Relaxed structures: Ag2CdSnS2Se2

The amount of Zn in Ag2CdSnS2Se2 was varied, by putting it in place of one Ag atom in cells of 32 and 16 atoms. In each cell the atoms and the lattice relaxed.

Ag2CdSnS2Se2 (Fmm2), relaxed in r2SCAN+D3(BJ)-ATM (our DFT code):
{"group": "Fmm2", "cell": {"a": 8.161, "b": 8.38, "c": 12.108}, "sites": [["Ag", "8b", 0.25, 0.25, 0.0009], ["Cd", "4a", 0, 0, 0.2319], ["S", "8d", 0.2375, 0, 0.6156], ["Se", "8c", 0, 0.2442, 0.8612], ["Sn", "4a", 0, 0, 0.7372]]}

Ag2CdSnS2Se2 (Fmm2), relaxed in LDA (CP2K):
{"group": "Fmm2", "cell": {"a": 8.1, "b": 8.29, "c": 11.804}, "sites": [["Ag", "8b", 0.25, 0.25, 0.0007], ["Cd", "4a", 0, 0, 0.2328], ["S", "8d", 0.2387, 0, 0.6123], ["Se", "8c", 0, 0.2449, 0.8645], ["Sn", "4a", 0, 0, 0.7367]]}

Zn substituting for Ag in Ag2CdSnS2Se2 (Fmm2), 12.5% Zn, relaxed in r2SCAN (our DFT code):
32
Lattice="-0.0205 8.4679 0 8.2593 -4.254 5.984 8.2388 4.2139 -5.984" pbc="T T T"
Se 8.28 6.338 -4.297
Se 8.294 10.617 -4.211
Cd 4.118 4.239 -2.864
Sn 4.047 8.429 -2.901
Sn 8.225 4.283 -2.778
Sn 12.367 8.369 -2.778
Cd 12.404 4.21 -2.686
Cd 8.188 8.442 -2.686
S 2.002 4.236 -1.422
S 6.206 4.244 -1.379
S 14.385 8.407 -1.379
S 2.092 8.456 -1.422
S 5.978 8.467 -1.391
S 10.223 4.356 -1.232
S 10.369 8.295 -1.232
Ag 2.057 2.112 -0.062
Ag 10.306 2.092 -0.051
Ag 6.073 2.124 -0.036
Ag 14.54 2.06 -0.036
Ag 2.047 6.346 -0.024
Ag 14.577 6.298 0.013
Ag 6.015 6.353 0.013
Zn 10.296 6.326 0.092
Se 12.325 6.279 1.515
Se 8.267 6.373 1.515
Se 8.205 2.06 1.564
Se 12.408 2.124 1.564
Se 4.074 2.1 1.687
Se 4.038 6.289 1.773
Sn 8.306 0.009 3.083
Cd 8.235 4.199 3.12
S 6.375 -0.029 4.593

Zn substituting for Ag in Ag2CdSnS2Se2 (Fmm2), 12.5% Zn, relaxed in PBEsol (our DFT code):
32
Lattice="-0.0158 8.3947 0 8.2 -4.2128 5.894 8.1842 4.1819 -5.894" pbc="T T T"
Se 8.217 6.295 -4.274
Se 8.226 10.503 -4.204
Cd 4.08 4.199 -2.798
Sn 8.164 4.235 -2.752
Sn 12.293 8.318 -2.752
Sn 4.029 8.354 -2.843
Cd 12.317 4.185 -2.657
Cd 8.14 8.368 -2.657
S 1.998 4.2 -1.349
S 6.152 4.199 -1.328
S 14.485 4.164 -1.334
S 2.075 8.384 -1.349
S 5.972 8.389 -1.334
S 14.304 8.355 -1.328
S 10.169 4.298 -1.207
S 10.288 8.256 -1.207
Ag 2.044 2.095 -0.056
Ag 6.055 2.098 -0.039
Ag 10.236 2.079 -0.035
Ag 14.417 2.061 -0.039
Ag 2.036 6.292 -0.022
Ag 6.017 6.291 -0.003
Ag 14.439 6.262 -0.003
Zn 10.228 6.277 0.081
Se 8.15 2.072 1.524
Se 12.322 2.087 1.524
Se 12.252 6.247 1.484
Se 8.204 6.306 1.484
Se 4.055 2.077 1.62
Se 4.03 6.263 1.69
Sn 8.244 0.018 3.051
Cd 8.193 4.173 3.096

Zn substituting for Ag in Ag2CdSnS2Se2 (Fmm2), 12.5% Zn, relaxed in r2SCAN+D3(BJ)-ATM (our DFT code):
32
Lattice="-0.0227 8.438 0 8.2193 -4.2412 5.9542 8.1967 4.1968 -5.9542" pbc="T T T"
Se 8.239 6.321 -4.277
Se 8.257 10.575 -4.187
Cd 4.099 4.221 -2.853
Sn 4.024 8.396 -2.89
Sn 8.184 4.269 -2.767
Sn 12.302 8.332 -2.767
Cd 12.341 4.19 -2.665
Cd 8.145 8.412 -2.665
S 1.994 4.221 -1.412
S 6.173 4.23 -1.367
S 2.076 8.425 -1.412
S 5.944 8.433 -1.377
S 14.313 8.371 -1.367
S 10.171 4.34 -1.221
S 10.315 8.261 -1.221
Ag 2.046 2.104 -0.068
Ag 10.254 2.082 -0.064
Ag 14.47 2.047 -0.04
Ag 6.039 2.117 -0.04
Ag 2.035 6.323 -0.031
Ag 5.973 6.329 0.016
Ag 14.513 6.272 0.016
Zn 10.243 6.301 0.097
Se 8.164 2.054 1.549
Se 12.345 2.109 1.549
Se 8.218 6.347 1.505
Se 12.268 6.254 1.505
Se 4.05 2.083 1.677
Se 4.01 6.268 1.767
Sn 8.265 0.009 3.064
Cd 8.19 4.184 3.102
S 6.345 -0.029 4.577

Zn substituting for Ag in Ag2CdSnS2Se2 (Fmm2), 12.5% Zn, relaxed in LDA (CP2K):
32
Lattice="-0.0158 8.3216 0 8.1478 -4.1763 5.8384 8.132 4.1454 -5.8384" pbc="T T T"
Se 8.165 6.229 -4.238
Se 8.171 10.42 -4.173
Cd 4.054 4.16 -2.786
Sn 4.001 8.28 -2.811
Sn 8.111 4.197 -2.724
Sn 12.215 8.247 -2.724
Cd 12.238 4.148 -2.644
Cd 8.088 8.296 -2.644
S 14.402 4.127 -1.317
S 1.98 4.164 -1.332
S 6.121 4.161 -1.312
S 2.067 8.31 -1.332
S 5.924 8.316 -1.317
S 14.205 8.282 -1.312
S 10.097 4.257 -1.192
S 10.229 8.187 -1.192
Ag 14.324 2.043 -0.032
Ag 2.031 2.077 -0.048
Ag 6.018 2.079 -0.032
Ag 10.171 2.061 -0.024
Ag 2.023 6.237 -0.012
Ag 5.989 6.236 0.002
Ag 14.337 6.208 0.002
Zn 10.163 6.222 0.078
Se 8.097 2.043 1.506
Se 12.245 2.079 1.506
Se 12.174 6.181 1.465
Se 8.151 6.262 1.465
Se 4.029 2.07 1.6
Se 4.007 6.2 1.665
Sn 8.193 0.018 3.027
Cd 8.14 4.139 3.053

Zn substituting for Ag in Ag2CdSnS2Se2 (Fmm2), 25% Zn, relaxed in r2SCAN (our DFT code):
16
Lattice="-0.0082 4.2236 -5.8915 -0.0082 4.2236 5.8915 8.3792 -0.0158 0" pbc="T T T"
Sn 0.024 4.288 -2.783
Cd 4.196 4.255 -2.719
S 6.361 4.212 -1.384
S 2.061 4.372 -1.246
Ag 2.091 2.108 -0.079
Ag 6.28 2.1 -0.024
Ag 6.272 6.324 0.023
Zn 2.083 6.331 0.097
Se 0.007 2.109 1.556
Se 4.175 2.107 1.556
Se 0.083 6.343 1.565
Se 4.082 6.32 1.565
Sn 4.149 4.152 3.109
Cd 8.357 4.169 3.173
S 6.191 4.211 4.508
S 2.112 4.067 4.645

Zn substituting for Ag in Ag2CdSnS2Se2 (Fmm2), 25% Zn, relaxed in PBEsol (our DFT code):
16
Lattice="-0.0064 4.1872 -5.8203 -0.0064 4.1872 5.8203 8.3064 -0.0122 0" pbc="T T T"
Sn 0.012 4.25 -2.751
Cd 4.148 4.214 -2.683
S 6.279 4.177 -1.331
S 2.049 4.308 -1.212
Ag 2.073 2.091 -0.051
Ag 6.227 2.084 -0.035
Ag 6.22 6.272 -0.001
Zn 2.067 6.278 0.091
Se -0.003 2.112 1.511
Se 4.15 2.069 1.511
Se 0.06 6.275 1.522
Se 4.074 6.281 1.522
Sn 4.128 4.118 3.07
Cd -0.007 4.154 3.137
S 6.168 4.179 4.489
S 2.091 4.06 4.609

Zn substituting for Ag in Ag2CdSnS2Se2 (Fmm2), 25% Zn, relaxed in r2SCAN+D3(BJ)-ATM (our DFT code):
16
Lattice="-0.0108 4.212 -5.8593 -0.0108 4.212 5.8593 8.3355 -0.0211 0" pbc="T T T"
Sn 0.024 4.281 -2.775
Cd 4.174 4.239 -2.697
S 6.331 4.2 -1.37
S 2.046 4.362 -1.236
Ag 2.078 2.101 -0.098
Ag 6.246 2.09 -0.027
Ag 6.235 6.302 0.028
Zn 2.068 6.313 0.102
Se 0.009 2.114 1.541
Se 4.148 2.088 1.541
Se 0.077 6.322 1.56
Se 4.059 6.304 1.56
Sn 4.123 4.132 3.084
Cd 8.308 4.153 3.162
S 6.151 4.193 4.489
S 2.1 4.052 4.624

Zn substituting for Ag in Ag2CdSnS2Se2 (Fmm2), 25% Zn, relaxed in LDA (CP2K):
16
Lattice="-0.0049 4.1477 -5.769 -0.0049 4.1477 5.769 8.2591 -0.0092 0" pbc="T T T"
Sn 0.012 4.208 -2.719
Cd 4.124 4.174 -2.675
S 6.249 4.139 -1.317
S 2.035 4.265 -1.197
Ag 2.062 2.072 -0.037
Ag 6.192 2.067 -0.027
Ag 6.187 6.215 0.005
Zn 2.058 6.219 0.087
Se 4.129 2.066 1.495
Se 8.255 2.068 1.495
Se 0.061 6.227 1.501
Se 4.054 6.212 1.501
Cd -0.004 4.117 3.094
Sn 4.108 4.083 3.05
S 6.13 4.143 4.452
S 2.085 4.026 4.572
